Relaxed structures from a DFT study of S on O's site in ZnO (P63mc)

They can include metastable forms and reference structures, such as a clean host or a free molecule. Learned potentials proposed many of the starting structures, and made any amorphous part.

A periodic cell (O35SZn36), relaxed in r2SCAN:
72
Lattice="9.7064 0 0 4.8532 8.406 0 0 0 10.4233" pbc="T T T"
Zn 4.862 4.683 0.008
S 9.694 1.855 1.934
O 3.274 1.867 1.964
O 6.41 1.865 1.963
O 4.845 4.669 1.977
O 8.056 4.703 1.963
O 11.339 4.702 1.963
O 6.485 7.425 1.964
O 12.905 7.423 1.963
O 9.695 7.466 1.976
Zn 4.84 0.913 2.619
Zn 3.224 3.73 2.587
Zn 6.461 3.728 2.587
Zn 4.841 6.539 2.588
Zn 8.088 6.535 2.619
Zn 11.298 6.534 2.617
Zn 1.793 0.822 2.7
Zn 7.886 0.818 2.702
Zn 9.695 3.936 2.699
O 4.86 0.935 4.586
O 3.247 3.75 4.564
O 6.472 3.749 4.563
O 4.859 6.546 4.565
O 8.102 6.551 4.587
O 11.322 6.551 4.585
O 1.663 0.923 4.653
O 8.055 0.922 4.654
O 9.713 3.787 4.654
Zn 3.273 1.904 5.228
Zn 6.45 1.904 5.226
Zn 9.713 1.876 5.155
Zn 4.862 4.684 5.207
Zn 8.064 4.693 5.226
Zn 11.365 4.694 5.227
Zn 6.475 7.448 5.227
Zn 12.953 7.447 5.227
Zn 9.715 7.482 5.233
O 3.247 1.882 7.188
O 6.433 1.883 7.187
O 9.693 1.863 7.152
O 4.841 4.668 7.182
O 8.048 4.679 7.187
O 11.339 4.678 7.188
O 6.456 7.441 7.188
O 12.931 7.438 7.188
O 9.694 7.468 7.201
Zn 1.623 0.918 7.729
Zn 8.053 0.917 7.724
Zn 9.691 3.752 7.722
Zn 4.838 0.926 7.84
Zn 3.232 3.736 7.841
Zn 6.447 3.736 7.841
Zn 4.84 6.525 7.84
Zn 8.076 6.534 7.84
Zn 11.307 6.533 7.841
O 1.665 0.92 9.694
O 8.056 0.919 9.691
O 9.712 3.788 9.689
O 4.86 0.939 9.803
O 3.242 3.744 9.809
O 6.479 3.743 9.809
O 8.095 6.546 9.803
O 11.328 6.546 9.804
O 4.859 6.551 9.808
Zn 9.714 1.877 10.121
Zn 3.232 1.867 10.414
Zn 6.492 1.866 10.413
Zn 8.112 4.671 10.412
Zn 11.316 4.671 10.412
Zn 6.481 7.499 10.415
Zn 9.713 7.48 10.422
Zn 12.946 7.498 10.414

A periodic cell (O35SZn36, charge +2), relaxed in r2SCAN:
72
Lattice="9.7064 0 0 4.8532 8.406 0 0 0 10.4233" pbc="T T T"
O 1.194 1.189 0.214
Zn 3.192 1.948 0.16
Zn 6.391 7.471 0.151
S 10.016 1.65 1.656
O 6.531 1.835 1.944
O 4.913 4.632 1.942
O 8.149 4.623 1.941
O 11.43 4.674 1.942
O 12.98 7.362 1.944
O 9.754 7.444 1.957
O 3.342 1.83 2.106
O 6.56 7.387 2.098
Zn 7.986 0.752 2.587
Zn 4.959 0.875 2.629
Zn 3.31 3.735 2.624
Zn 6.515 3.708 2.575
Zn 9.81 3.852 2.559
Zn 4.891 6.469 2.619
Zn 8.197 6.46 2.624
Zn 11.348 6.507 2.601
Zn 1.964 0.724 2.936
O 8.119 0.916 4.529
O 6.501 3.729 4.544
O 9.741 3.721 4.519
O 4.895 0.907 4.591
O 3.281 3.743 4.586
O 4.885 6.509 4.582
O 8.145 6.53 4.587
O 11.336 6.539 4.563
O 1.67 0.913 4.848
Zn 6.495 1.88 5.183
Zn 9.678 1.889 5.181
Zn 4.903 4.653 5.241
Zn 8.107 4.659 5.173
Zn 11.375 4.679 5.173
Zn 6.505 7.341 5.249
Zn 12.973 7.425 5.178
Zn 3.372 1.925 5.252
Zn 9.746 7.462 5.256
O 6.39 1.887 7.148
O 8.023 4.723 7.141
O 11.35 4.692 7.135
O 12.934 7.429 7.138
O 3.217 1.903 7.233
O 4.845 4.676 7.207
O 6.435 7.48 7.232
O 9.683 7.483 7.221
Zn 1.581 0.964 7.347
O 9.622 1.919 7.26
Zn 7.947 0.864 7.664
Zn 9.688 3.891 7.661
Zn 6.455 3.736 7.81
Zn 3.229 3.769 7.836
Zn 4.826 6.527 7.834
Zn 11.306 6.54 7.807
Zn 8.063 6.563 7.842
Zn 4.811 0.934 7.851
O 7.891 0.883 9.655
O 9.655 3.943 9.659
O 4.696 0.968 9.823
Zn 9.277 2.121 9.761
O 3.196 3.73 9.807
O 6.465 3.743 9.786
O 4.843 6.578 9.806
O 11.285 6.572 9.77
O 7.988 6.662 9.813
Zn 6.342 1.881 10.406
Zn 4.83 4.685 10.402
Zn 11.316 4.722 10.404
Zn 8.014 4.786 10.408
Zn 9.676 7.493 10.41
Zn 12.907 7.471 10.405

A periodic cell (O35SZn36, charge +1, atomic moments summing to 0.9 μB), relaxed in r2SCAN:
72
Lattice="9.7064 0 0 4.8532 8.406 0 0 0 10.4233" pbc="T T T"
Zn 4.867 4.686 0.003
S 9.691 1.868 1.94
O 3.269 1.873 1.961
O 6.42 1.874 1.96
O 4.849 4.675 1.974
O 8.061 4.716 1.961
O 11.342 4.705 1.961
O 6.492 7.436 1.961
O 12.916 7.435 1.961
O 9.708 7.478 1.977
Zn 4.842 0.927 2.617
Zn 3.233 3.74 2.588
Zn 6.47 3.743 2.587
Zn 4.853 6.543 2.588
Zn 8.096 6.549 2.618
Zn 11.308 6.54 2.616
Zn 1.794 0.825 2.704
Zn 7.882 0.821 2.706
Zn 9.696 3.956 2.708
O 4.865 0.943 4.58
O 8.059 0.927 4.649
O 3.249 3.753 4.562
O 6.477 3.754 4.562
O 4.864 6.551 4.563
O 8.107 6.559 4.584
O 11.331 6.558 4.58
O 1.666 0.929 4.652
O 9.717 3.796 4.656
Zn 3.277 1.907 5.229
Zn 6.453 1.911 5.231
Zn 9.718 1.884 5.157
Zn 4.865 4.687 5.204
Zn 8.064 4.702 5.229
Zn 11.371 4.7 5.23
Zn 6.478 7.453 5.229
Zn 9.72 7.488 5.229
Zn 12.96 7.452 5.231
O 3.254 1.886 7.19
O 6.442 1.887 7.19
O 9.699 1.871 7.151
O 4.848 4.674 7.179
O 8.055 4.686 7.189
O 11.347 4.684 7.19
O 6.463 7.448 7.189
O 12.938 7.448 7.19
O 9.703 7.473 7.198
Zn 1.628 0.926 7.727
Zn 8.064 0.925 7.73
Zn 9.698 3.761 7.723
Zn 4.846 0.929 7.836
Zn 3.24 3.743 7.838
Zn 6.454 3.744 7.838
Zn 4.848 6.53 7.837
Zn 8.085 6.542 7.838
Zn 11.315 6.54 7.838
O 1.664 0.927 9.697
O 8.064 0.927 9.7
O 9.718 3.795 9.693
O 4.863 0.943 9.804
O 3.246 3.748 9.809
O 6.484 3.747 9.808
O 4.864 6.555 9.807
O 8.101 6.553 9.803
O 11.333 6.552 9.805
Zn 9.72 1.886 10.125
Zn 3.234 1.871 10.404
Zn 6.492 1.871 10.403
Zn 8.114 4.678 10.408
Zn 11.323 4.676 10.404
Zn 6.484 7.5 10.408
Zn 9.717 7.482 10.421
Zn 12.951 7.498 10.405

A periodic cell (O35SZn36, charge +2), relaxed in HSE06:
72
Lattice="9.7064 0 0 4.8532 8.406 0 0 0 10.4233" pbc="T T T"
Zn 9.682 7.492 -0.001
Zn 3.233 1.958 0.176
Zn 6.398 7.431 0.177
O 1.149 1.214 0.264
S 10.039 1.669 1.69
O 6.527 1.845 1.945
O 4.902 4.639 1.947
O 8.137 4.629 1.942
O 11.416 4.681 1.94
O 12.969 7.376 1.94
O 9.746 7.447 1.967
O 3.347 1.832 2.111
O 6.554 7.39 2.112
Zn 8.009 0.779 2.563
Zn 4.968 0.88 2.627
Zn 3.296 3.74 2.62
Zn 6.508 3.714 2.581
Zn 9.796 3.862 2.561
Zn 4.875 6.479 2.62
Zn 8.189 6.46 2.626
Zn 11.347 6.515 2.595
Zn 1.972 0.727 2.957
O 8.121 0.924 4.523
O 9.732 3.717 4.527
O 4.892 0.906 4.591
O 3.268 3.74 4.583
O 6.487 3.731 4.552
O 4.867 6.51 4.583
O 8.135 6.524 4.59
O 11.329 6.538 4.561
O 1.671 0.905 4.874
Zn 3.377 1.927 5.248
Zn 6.491 1.877 5.171
Zn 9.676 1.889 5.18
Zn 4.882 4.656 5.235
Zn 8.095 4.656 5.173
Zn 11.366 4.679 5.17
Zn 6.493 7.323 5.246
Zn 12.957 7.436 5.17
Zn 9.734 7.459 5.248
O 6.394 1.891 7.141
O 8.028 4.725 7.142
O 11.353 4.696 7.135
O 12.934 7.432 7.135
O 3.225 1.901 7.231
O 4.837 4.678 7.206
O 6.437 7.462 7.229
O 9.681 7.487 7.219
Zn 1.595 0.945 7.286
O 9.634 1.911 7.29
Zn 7.936 0.862 7.658
Zn 9.691 3.904 7.656
Zn 6.453 3.745 7.798
Zn 3.225 3.764 7.838
Zn 4.822 6.529 7.839
Zn 11.305 6.548 7.799
Zn 4.819 0.938 7.854
Zn 8.068 6.565 7.853
O 7.91 0.888 9.654
Zn 9.354 2.075 9.664
O 9.659 3.921 9.653
O 4.715 0.967 9.829
O 3.199 3.726 9.813
O 6.46 3.746 9.777
O 4.846 6.58 9.814
O 7.997 6.649 9.828
O 11.284 6.565 9.768
Zn 6.372 1.886 10.401
Zn 4.838 4.683 10.405
Zn 11.311 4.711 10.397
Zn 8.028 4.756 10.4
Zn 12.903 7.469 10.398

A periodic cell (O35SZn36), relaxed in HSE06:
72
Lattice="9.7064 0 0 4.8532 8.406 0 0 0 10.4233" pbc="T T T"
Zn 4.854 4.676 0.009
S 9.697 1.863 1.938
O 3.28 1.868 1.968
O 6.416 1.867 1.968
O 4.85 4.672 1.98
O 8.062 4.711 1.968
O 11.343 4.71 1.967
O 6.493 7.431 1.968
O 12.911 7.428 1.968
O 9.701 7.471 1.98
Zn 4.847 0.921 2.613
Zn 3.229 3.735 2.587
Zn 6.468 3.734 2.586
Zn 4.848 6.542 2.587
Zn 8.092 6.541 2.613
Zn 11.308 6.54 2.612
Zn 1.811 0.82 2.706
Zn 7.881 0.816 2.707
Zn 9.702 3.959 2.705
O 4.853 0.93 4.585
O 3.24 3.743 4.569
O 6.467 3.743 4.569
O 4.853 6.539 4.57
O 8.095 6.546 4.585
O 11.316 6.546 4.585
O 1.658 0.915 4.659
O 8.047 0.915 4.66
O 9.706 3.785 4.659
Zn 3.266 1.896 5.227
Zn 6.442 1.896 5.227
Zn 9.707 1.871 5.154
Zn 4.854 4.676 5.206
Zn 8.056 4.69 5.226
Zn 11.358 4.689 5.227
Zn 6.468 7.442 5.227
Zn 12.946 7.44 5.227
Zn 9.707 7.477 5.229
O 3.255 1.886 7.188
O 6.441 1.886 7.188
O 9.701 1.868 7.153
O 4.848 4.672 7.184
O 8.057 4.682 7.188
O 11.345 4.682 7.187
O 6.463 7.444 7.188
O 12.938 7.444 7.188
O 9.701 7.473 7.199
Zn 1.632 0.923 7.723
Zn 8.061 0.922 7.724
Zn 9.7 3.759 7.722
Zn 4.847 0.931 7.836
Zn 3.238 3.741 7.836
Zn 6.456 3.741 7.837
Zn 4.846 6.529 7.836
Zn 8.085 6.539 7.835
Zn 11.315 6.538 7.836
O 1.658 0.915 9.69
O 8.048 0.915 9.691
O 9.706 3.787 9.69
O 4.853 0.934 9.802
O 3.234 3.739 9.808
O 6.472 3.738 9.808
O 4.852 6.545 9.808
O 8.09 6.543 9.801
O 11.321 6.543 9.802
Zn 9.707 1.874 10.098
Zn 3.226 1.863 10.413
Zn 6.482 1.862 10.413
Zn 8.103 4.669 10.413
Zn 11.312 4.669 10.412
Zn 6.474 7.492 10.413
Zn 9.706 7.476 10.422
Zn 12.939 7.492 10.413

A periodic cell (O35SZn36, charge +1, net moment 1 μB), relaxed in HSE06:
72
Lattice="9.7064 0 0 4.8532 8.406 0 0 0 10.4233" pbc="T T T"
S 9.704 1.873 1.93
O 3.256 1.875 1.964
O 6.445 1.877 1.965
O 4.85 4.675 1.97
O 8.066 4.722 1.96
O 11.335 4.697 1.962
O 6.499 7.436 1.961
O 9.72 7.49 1.978
O 12.928 7.452 1.965
Zn 4.847 0.934 2.612
Zn 3.244 3.752 2.595
Zn 6.471 3.762 2.592
Zn 4.866 6.536 2.593
Zn 11.314 6.541 2.611
Zn 8.105 6.553 2.614
Zn 1.833 0.788 2.726
Zn 7.846 0.795 2.739
Zn 9.686 4.004 2.724
O 4.86 0.942 4.569
O 8.058 0.924 4.648
O 3.24 3.746 4.564
O 6.473 3.746 4.563
O 4.857 6.548 4.564
O 8.102 6.555 4.578
O 11.327 6.554 4.571
O 1.656 0.925 4.65
O 9.71 3.788 4.652
Zn 3.272 1.903 5.238
Zn 6.443 1.908 5.242
Zn 9.716 1.884 5.186
Zn 4.858 4.681 5.21
Zn 8.057 4.701 5.235
Zn 11.365 4.698 5.237
Zn 6.474 7.443 5.236
Zn 12.954 7.44 5.241
Zn 9.714 7.484 5.229
O 3.258 1.889 7.192
O 6.451 1.888 7.195
O 9.706 1.874 7.169
O 4.853 4.676 7.183
O 8.065 4.688 7.189
O 11.35 4.689 7.191
O 6.469 7.454 7.191
O 9.71 7.481 7.195
O 12.944 7.456 7.195
Zn 1.64 0.927 7.727
Zn 8.068 0.929 7.734
Zn 9.705 3.77 7.724
Zn 4.852 0.934 7.831
Zn 3.245 3.748 7.833
Zn 6.462 3.75 7.832
Zn 4.855 6.533 7.831
Zn 8.093 6.547 7.827
Zn 11.32 6.545 7.83
O 1.66 0.922 9.707
O 8.059 0.925 9.718
O 9.711 3.791 9.703
O 4.859 0.939 9.808
O 3.238 3.744 9.813
O 6.479 3.744 9.811
O 4.858 6.552 9.809
O 8.1 6.552 9.798
O 11.326 6.552 9.806
Zn 9.717 1.884 10.057
Zn 3.235 1.87 10.387
Zn 6.477 1.875 10.387
Zn 4.86 4.682 10.416
Zn 8.102 4.684 10.397
Zn 11.32 4.679 10.389
Zn 6.483 7.486 10.397
Zn 9.708 7.478 10.412
Zn 12.944 7.484 10.39

A periodic cell (O35SZn36, charge +2), relaxed in DD-RSH-CAM:
72
Lattice="9.7064 0 0 4.8532 8.406 0 0 0 10.4233" pbc="T T T"
Zn 3.259 1.963 0.188
Zn 6.402 7.407 0.189
O 1.146 1.215 0.284
S 10.04 1.665 1.69
O 6.52 1.847 1.948
O 4.895 4.644 1.948
O 8.133 4.637 1.945
O 11.408 4.691 1.943
O 12.962 7.386 1.942
O 9.739 7.452 1.968
O 3.341 1.837 2.123
O 6.547 7.395 2.124
Zn 7.999 0.784 2.573
Zn 4.963 0.886 2.623
Zn 3.287 3.749 2.619
Zn 6.502 3.719 2.576
Zn 9.79 3.881 2.573
Zn 4.864 6.483 2.619
Zn 8.183 6.466 2.621
Zn 11.344 6.524 2.591
Zn 1.97 0.729 2.968
O 8.114 0.927 4.539
O 9.725 3.721 4.541
O 4.888 0.905 4.588
O 3.261 3.75 4.581
O 6.478 3.735 4.551
O 4.855 6.51 4.581
O 8.132 6.526 4.587
O 11.321 6.541 4.561
O 1.665 0.908 4.903
Zn 3.385 1.94 5.238
Zn 6.479 1.881 5.172
Zn 9.661 1.896 5.187
Zn 4.874 4.659 5.234
Zn 8.083 4.661 5.174
Zn 11.362 4.687 5.174
Zn 6.484 7.309 5.235
Zn 12.948 7.435 5.173
Zn 9.727 7.462 5.248
O 6.396 1.89 7.141
O 8.029 4.723 7.142
O 11.354 4.697 7.136
O 12.932 7.432 7.136
Zn 1.615 0.934 7.2
O 3.239 1.905 7.215
O 4.836 4.679 7.208
O 6.44 7.448 7.213
O 9.68 7.487 7.222
O 9.647 1.904 7.327
Zn 7.931 0.858 7.663
Zn 9.692 3.912 7.66
Zn 6.45 3.745 7.798
Zn 3.225 3.761 7.839
Zn 4.824 6.532 7.838
Zn 11.305 6.548 7.803
Zn 4.818 0.94 7.858
Zn 8.065 6.564 7.858
O 7.93 0.893 9.65
Zn 9.436 2.028 9.581
O 9.664 3.9 9.648
O 4.731 0.966 9.837
O 3.198 3.724 9.818
O 6.457 3.746 9.777
O 4.848 6.578 9.817
O 8.001 6.633 9.835
O 11.289 6.562 9.772
Zn 6.402 1.885 10.398
Zn 4.838 4.68 10.404
Zn 8.043 4.727 10.397
Zn 11.306 4.706 10.397
Zn 9.683 7.489 10.421
Zn 12.906 7.474 10.395

A periodic cell (O35SZn36), relaxed in DD-RSH-CAM:
72
Lattice="9.7064 0 0 4.8532 8.406 0 0 0 10.4233" pbc="T T T"
Zn 4.853 4.674 0.01
S 9.701 1.865 1.934
O 3.28 1.866 1.971
O 6.417 1.866 1.971
O 4.85 4.672 1.982
O 8.065 4.713 1.971
O 11.342 4.713 1.971
O 6.495 7.433 1.971
O 12.91 7.431 1.971
O 9.702 7.473 1.984
Zn 4.848 0.926 2.608
Zn 3.229 3.735 2.586
Zn 6.471 3.734 2.586
Zn 4.849 6.544 2.587
Zn 8.091 6.541 2.608
Zn 11.312 6.54 2.608
Zn 1.815 0.819 2.71
Zn 7.881 0.817 2.71
Zn 9.703 3.965 2.708
O 4.851 0.93 4.584
O 3.238 3.742 4.571
O 6.465 3.741 4.571
O 4.851 6.537 4.572
O 8.093 6.545 4.584
O 11.316 6.545 4.584
O 1.659 0.913 4.663
O 8.044 0.912 4.663
O 9.705 3.788 4.663
Zn 3.264 1.893 5.228
Zn 6.44 1.893 5.228
Zn 9.705 1.871 5.155
Zn 4.853 4.674 5.205
Zn 8.055 4.689 5.228
Zn 11.356 4.689 5.228
Zn 6.467 7.44 5.228
Zn 12.944 7.439 5.229
Zn 9.705 7.476 5.226
O 3.258 1.887 7.188
O 6.441 1.887 7.189
O 9.702 1.869 7.162
O 4.85 4.672 7.186
O 8.057 4.685 7.188
O 11.348 4.685 7.188
O 6.465 7.443 7.188
O 12.939 7.442 7.189
O 9.702 7.473 7.199
Zn 1.639 0.921 7.719
Zn 8.059 0.92 7.72
Zn 9.702 3.765 7.719
Zn 4.849 0.932 7.836
Zn 3.24 3.742 7.834
Zn 6.458 3.742 7.835
Zn 4.848 6.53 7.835
Zn 8.087 6.54 7.835
Zn 11.316 6.54 7.836
O 1.657 0.914 9.685
O 8.047 0.914 9.686
O 9.705 3.786 9.685
O 4.852 0.934 9.804
O 3.233 3.738 9.809
O 6.471 3.738 9.809
O 4.851 6.544 9.809
O 8.089 6.542 9.803
O 11.32 6.542 9.804
Zn 9.706 1.872 10.079
Zn 3.223 1.862 10.412
Zn 6.482 1.862 10.412
Zn 8.102 4.667 10.412
Zn 11.309 4.668 10.412
Zn 6.472 7.492 10.412
Zn 9.705 7.475 10.422
Zn 12.938 7.491 10.412

A periodic cell (O35SZn36, charge +1, net moment 1 μB), relaxed in DD-RSH-CAM:
72
Lattice="9.7064 0 0 4.8532 8.406 0 0 0 10.4233" pbc="T T T"
Zn 4.856 4.678 0
S 9.717 1.894 1.896
O 3.221 1.864 1.974
O 6.482 1.87 1.973
O 4.846 4.665 1.981
O 8.065 4.722 1.965
O 11.322 4.691 1.97
O 6.494 7.431 1.965
O 9.719 7.493 1.985
O 12.936 7.459 1.971
Zn 4.847 0.946 2.598
Zn 3.23 3.75 2.6
Zn 6.473 3.763 2.597
Zn 4.863 6.529 2.594
Zn 11.32 6.538 2.598
Zn 8.103 6.552 2.602
Zn 9.678 4.028 2.741
Zn 1.844 0.752 2.754
Zn 7.816 0.757 2.778
O 4.861 0.946 4.562
O 3.242 3.749 4.57
O 6.473 3.751 4.569
O 4.859 6.542 4.569
O 8.101 6.556 4.573
O 11.329 6.555 4.567
O 1.653 0.922 4.663
O 8.064 0.925 4.665
O 9.709 3.79 4.662
Zn 3.273 1.904 5.233
Zn 6.441 1.911 5.241
Zn 9.717 1.888 5.197
Zn 4.857 4.679 5.211
Zn 8.055 4.703 5.237
Zn 11.365 4.7 5.232
Zn 6.472 7.436 5.24
Zn 12.956 7.434 5.244
Zn 9.715 7.487 5.219
O 3.265 1.891 7.188
O 6.448 1.892 7.194
O 9.709 1.877 7.193
O 4.854 4.678 7.185
O 8.061 4.696 7.189
O 11.354 4.696 7.187
O 6.472 7.447 7.192
O 12.945 7.449 7.195
O 9.711 7.482 7.188
Zn 1.656 0.918 7.718
Zn 8.056 0.921 7.725
Zn 9.707 3.791 7.714
Zn 4.854 0.933 7.833
Zn 3.246 3.75 7.828
Zn 6.462 3.753 7.83
Zn 4.856 6.532 7.832
Zn 11.318 6.549 7.833
Zn 8.099 6.551 7.831
O 1.66 0.921 9.693
O 8.064 0.926 9.704
O 9.71 3.796 9.686
O 4.859 0.948 9.811
O 3.236 3.744 9.806
O 6.477 3.746 9.807
O 4.858 6.547 9.809
O 8.099 6.553 9.802
O 11.33 6.551 9.808
Zn 9.718 1.887 9.986
Zn 3.228 1.872 10.385
Zn 6.487 1.876 10.382
Zn 8.103 4.68 10.398
Zn 11.317 4.676 10.393
Zn 6.479 7.489 10.397
Zn 9.713 7.484 10.415
Zn 12.949 7.491 10.392
